Relaxed structures: Rb2ScAgF6

In Rb2ScAgF6, one Sc atom in 4 was replaced by Ti, Mn or Cd. All runs used one cell of 40 atoms, in which the atoms and the lattice relaxed.

Ti substituting for Sc in Rb2ScAgF6 (R-3), 1 in 4, spin-polarized, relaxed in r2SCAN:
{"group": "R-3", "cell": {"a": 12.517, "c": 14.977}, "sites": [["Ag", "3a", 0, 0, 0], ["Ag", "9e", 0, 0.5, 0], ["F", "18f", 0.0142, 0.7756, 0.758], ["F", "18f", 0.0184, 0.2771, 0.7536], ["F", "18f", 0.0613, 0.9104, 0.4271], ["F", "18f", 0.0702, 0.1834, 0.9102], ["Rb", "6c", 0, 0, 0.2527], ["Rb", "18f", 0.0024, 0.5014, 0.2491], ["Sc", "9d", 0, 0.5, 0.5], ["Ti", "3b", 0, 0, 0.5]]}

Ti substituting for Sc in Rb2ScAgF6 (R-3), 1 in 4, spin-polarized, relaxed in PBEsol:
{"group": "R-3", "cell": {"a": 12.497, "c": 14.898}, "sites": [["Ag", "3a", 0, 0, 0], ["Ag", "9e", 0, 0.5, 0], ["F", "18f", 0.0151, 0.7789, 0.757], ["F", "18f", 0.0178, 0.2794, 0.7543], ["F", "18f", 0.0552, 0.9059, 0.427], ["F", "18f", 0.069, 0.184, 0.9107], ["Rb", "6c", 0, 0, 0.2532], ["Rb", "18f", 0.001, 0.5009, 0.2492], ["Sc", "9d", 0, 0.5, 0.5], ["Ti", "3b", 0, 0, 0.5]]}

Ti substituting for Sc in Rb2ScAgF6 (R-3), 1 in 4, spin-polarized, relaxed in r2SCANh:
{"group": "R-3", "cell": {"a": 12.503, "c": 14.965}, "sites": [["Ag", "3a", 0, 0, 0], ["Ag", "9e", 0, 0.5, 0], ["F", "18f", 0.0141, 0.7759, 0.7584], ["F", "18f", 0.019, 0.2777, 0.7533], ["F", "18f", 0.0613, 0.9108, 0.427], ["F", "18f", 0.0695, 0.1836, 0.91], ["Rb", "6c", 0, 0, 0.2524], ["Rb", "18f", 0.0027, 0.5017, 0.2493], ["Sc", "9d", 0, 0.5, 0.5], ["Ti", "3b", 0, 0, 0.5]]}

Ti substituting for Sc in Rb2ScAgF6 (R-3), 1 in 4, spin-polarized, relaxed in HSE06:
{"group": "R-3", "cell": {"a": 12.638, "c": 15.173}, "sites": [["Ag", "3a", 0, 0, 0], ["Ag", "9e", 0, 0.5, 0], ["F", "18f", 0.0154, 0.7783, 0.7591], ["F", "18f", 0.0202, 0.2799, 0.7542], ["F", "18f", 0.0579, 0.909, 0.4276], ["F", "18f", 0.0687, 0.185, 0.9094], ["Rb", "6c", 0, 0, 0.2529], ["Rb", "18f", 0.0025, 0.5017, 0.2497], ["Sc", "9d", 0, 0.5, 0.5], ["Ti", "3b", 0, 0, 0.5]]}

Mn substituting for Sc in Rb2ScAgF6 (R-3), 1 in 4, spin-polarized, relaxed in r2SCAN:
40
Lattice="-6.1682 3.5653 -5.0171 6.1644 3.5674 -5.0109 -0.0036 -7.2501 -5.0982" pbc="T T T"
Sc 3.071 -1.897 -12.612
F -1.435 -2.524 -11.689
F 3.016 -0.22 -11.472
F -1.38 2.551 -11.444
F 1.953 -2.859 -11.259
Rb 0.004 -0.099 -11.292
Ag -0.011 -3.681 -10.106
Ag 6.155 -3.68 -10.103
Ag 3.073 1.728 -10.063
F -1.976 -4.503 -8.953
F 4.193 -4.438 -8.915
Rb -3.026 -1.842 -8.835
Rb 3.002 -1.838 -8.803
Rb -0.004 3.467 -8.762
F -6.003 -1.678 -8.729
F 0.007 -1.749 -8.744
F 4.686 0.649 -8.74
F 1.3 0.728 -8.655
F -3.027 3.723 -8.724
F -1.36 0.69 -8.636
F 1.405 5.947 -8.464
Sc 3.073 -5.464 -7.598
Mn -0.009 -0.056 -7.557
Sc 6.157 -0.055 -7.554
F -1.424 -6.058 -6.65
F -1.319 -0.839 -6.459
F 1.342 -0.801 -6.478
F 3.009 -3.835 -6.39
Rb -0.015 -3.579 -6.352
F -4.704 -0.761 -6.375
F -0.025 1.638 -6.37
F 5.984 1.566 -6.385
Rb -3.021 1.726 -6.312
Rb 3.007 1.73 -6.279
F -4.211 4.326 -6.199
Ag 3.075 -1.839 -5.049
Rb -0.023 -0.013 -3.822
F 1.362 -2.663 -3.67
F -3.035 0.108 -3.642
F 1.417 2.413 -3.425

Mn substituting for Sc in Rb2ScAgF6 (R-3), 1 in 4, spin-polarized, relaxed in PBEsol:
40
Lattice="-6.1637 3.5579 -4.9973 6.1572 3.558 -4.9891 -0.0033 -7.218 -5.0664" pbc="T T T"
Sc 3.066 -1.878 -12.548
F -1.43 -2.468 -11.621
F 2.983 -0.191 -11.431
F -1.387 2.497 -11.439
F 1.966 -2.84 -11.19
Rb 0.015 -0.087 -11.247
Ag -0.012 -3.657 -10.054
Ag 6.148 -3.657 -10.05
Ag 3.068 1.731 -10.015
F 4.175 -4.366 -8.847
Rb -3.003 -1.836 -8.811
Rb 2.98 -1.81 -8.756
F 0.025 -1.755 -8.702
F -5.902 -1.655 -8.689
F 4.698 0.609 -8.75
Rb -0.011 3.459 -8.714
F -2.968 3.73 -8.71
F -1.357 0.679 -8.607
F 1.297 0.738 -8.612
F 1.394 5.899 -8.438
Sc 3.07 -5.436 -7.555
Mn -0.011 -0.048 -7.52
Sc 6.15 -0.048 -7.516
F -1.415 -5.996 -6.603
F -1.318 -0.835 -6.429
F 1.336 -0.776 -6.434
F 5.881 1.559 -6.352
F 2.947 -3.827 -6.33
Rb -0.01 -3.555 -6.327
F -4.719 -0.706 -6.291
Rb -3.001 1.714 -6.285
F -0.047 1.658 -6.339
Rb 2.982 1.739 -6.23
F -4.196 4.269 -6.194
Ag 3.071 -1.827 -5.022
F -1.987 2.744 -3.851
Rb -0.036 -0.01 -3.794
F 1.366 -2.594 -3.602
F -3.004 0.095 -3.61
F 1.409 2.371 -3.42

Mn substituting for Sc in Rb2ScAgF6 (R-3), 1 in 4, spin-polarized, relaxed in r2SCANh:
40
Lattice="-6.1615 3.563 -5.012 6.1596 3.5649 -5.0083 -0.0025 -7.2448 -5.094" pbc="T T T"
Sc 3.071 -1.896 -12.602
F -1.429 -2.522 -11.685
F 3.013 -0.224 -11.464
F -1.367 2.553 -11.426
F 1.958 -2.86 -11.252
Rb 0.007 -0.099 -11.284
Ag -0.009 -3.678 -10.098
Ag 6.151 -3.677 -10.096
Ag 3.072 1.727 -10.055
F -1.976 -4.497 -8.945
F 4.185 -4.435 -8.911
Rb -3.023 -1.84 -8.827
Rb 3.002 -1.836 -8.798
Rb -0.002 3.465 -8.756
F -6.003 -1.677 -8.716
F 0.01 -1.743 -8.737
F 4.678 0.644 -8.725
F -3.026 3.724 -8.716
F -1.355 0.682 -8.618
F 1.291 0.729 -8.647
F 1.404 5.939 -8.454
Sc 3.072 -5.46 -7.592
Mn -0.008 -0.056 -7.551
Sc 6.153 -0.055 -7.549
F -1.42 -6.051 -6.648
F -1.307 -0.841 -6.455
F 1.339 -0.794 -6.484
F 3.01 -3.835 -6.387
F -4.694 -0.755 -6.377
F -0.026 1.632 -6.365
F 5.987 1.566 -6.386
Rb -0.014 -3.576 -6.346
Rb -3.018 1.725 -6.304
Rb 3.008 1.729 -6.275
F -4.2 4.324 -6.192
Ag 3.073 -1.837 -5.045
Rb -0.022 -0.013 -3.818
F 1.351 -2.664 -3.676
F -3.029 0.113 -3.638
F 1.414 2.41 -3.418

Mn substituting for Sc in Rb2ScAgF6 (R-3), 1 in 4, spin-polarized, relaxed in HSE06:
40
Lattice="-6.2531 3.6108 -5.0826 6.2491 3.6133 -5.0758 -0.0042 -7.3079 -5.1395" pbc="T T T"
Sc 3.113 -1.886 -12.751
F -1.479 -2.495 -11.809
F 3.031 -0.194 -11.631
F -1.387 2.57 -11.629
F 1.995 -2.845 -11.392
Rb 0.008 -0.081 -11.436
Ag -0.012 -3.693 -10.213
Ag 6.239 -3.692 -10.209
Ag 3.115 1.768 -10.181
F 4.239 -4.43 -8.957
Rb -3.06 -1.858 -8.953
Rb 3.031 -1.83 -8.904
F 4.779 0.629 -8.866
Rb -0.011 3.526 -8.865
F 0.022 -1.756 -8.824
F -6.012 -1.658 -8.814
F -3.017 3.81 -8.846
F -1.363 0.679 -8.718
F 1.28 0.744 -8.742
F 1.444 5.99 -8.579
Sc 3.115 -5.498 -7.671
Mn -0.01 -0.039 -7.643
Sc 6.241 -0.038 -7.64
F -1.463 -6.068 -6.706
F 1.343 -0.757 -6.568
F -1.3 -0.822 -6.544
F 5.992 1.58 -6.472
F -0.042 1.678 -6.462
F 2.998 -3.888 -6.44
Rb -0.009 -3.604 -6.421
F -4.799 -0.708 -6.419
Rb -3.05 1.752 -6.382
Rb 3.04 1.78 -6.333
F -4.259 4.352 -6.329
Ag 3.117 -1.844 -5.102
F -2.015 2.767 -3.894
Rb -0.028 0.003 -3.85
F 1.367 -2.648 -3.656
F -3.05 0.116 -3.655
F 1.46 2.417 -3.477

Cd substituting for Sc in Rb2ScAgF6 (R-3), 1 in 4, spin-polarized, relaxed in r2SCAN:
{"group": "R-3", "cell": {"a": 12.478, "c": 15.144}, "sites": [["Ag", "3a", 0, 0, 0], ["Ag", "9e", 0, 0.5, 0], ["Cd", "3b", 0, 0, 0.5], ["F", "18f", 0.0098, 0.7704, 0.7626], ["F", "18f", 0.0217, 0.2757, 0.7506], ["F", "18f", 0.0673, 0.1828, 0.909], ["F", "18f", 0.078, 0.9116, 0.4168], ["Rb", "6c", 0, 0, 0.25], ["Rb", "18f", 0.0064, 0.5038, 0.2498], ["Sc", "9d", 0, 0.5, 0.5]]}

Cd substituting for Sc in Rb2ScAgF6 (R-3), 1 in 4, spin-polarized, relaxed in PBEsol:
{"group": "R-3", "cell": {"a": 12.463, "c": 15.031}, "sites": [["Ag", "3a", 0, 0, 0], ["Ag", "9e", 0, 0.5, 0], ["Cd", "3b", 0, 0, 0.5], ["F", "18f", 0.0137, 0.777, 0.7588], ["F", "18f", 0.0191, 0.2798, 0.7534], ["F", "18f", 0.0671, 0.1828, 0.9093], ["F", "18f", 0.0697, 0.9028, 0.4166], ["Rb", "6c", 0, 0, 0.2507], ["Rb", "18f", 0.0047, 0.5023, 0.2497], ["Sc", "9d", 0, 0.5, 0.5]]}

Cd substituting for Sc in Rb2ScAgF6 (R-3), 1 in 4, spin-polarized, relaxed in r2SCANh:
{"group": "R-3", "cell": {"a": 12.461, "c": 15.12}, "sites": [["Ag", "3a", 0, 0, 0], ["Ag", "9e", 0, 0.5, 0], ["Cd", "3b", 0, 0, 0.5], ["F", "18f", 0.0097, 0.7706, 0.7628], ["F", "18f", 0.0221, 0.2762, 0.7503], ["F", "18f", 0.0668, 0.183, 0.9088], ["F", "18f", 0.0783, 0.912, 0.4168], ["Rb", "6c", 0, 0, 0.25], ["Rb", "18f", 0.0066, 0.504, 0.2497], ["Sc", "9d", 0, 0.5, 0.5]]}

Cd substituting for Sc in Rb2ScAgF6 (R-3), 1 in 4, spin-polarized, relaxed in HSE06:
{"group": "R-3", "cell": {"a": 12.585, "c": 15.317}, "sites": [["Ag", "3a", 0, 0, 0], ["Ag", "9e", 0, 0.5, 0], ["Cd", "3b", 0, 0, 0.5], ["F", "18f", 0.01, 0.7713, 0.7644], ["F", "18f", 0.0252, 0.2786, 0.7495], ["F", "18f", 0.0646, 0.1835, 0.9072], ["F", "18f", 0.0793, 0.9127, 0.4171], ["Rb", "6c", 0, 0, 0.249], ["Rb", "18f", 0.0068, 0.5045, 0.2502], ["Sc", "9d", 0, 0.5, 0.5]]}
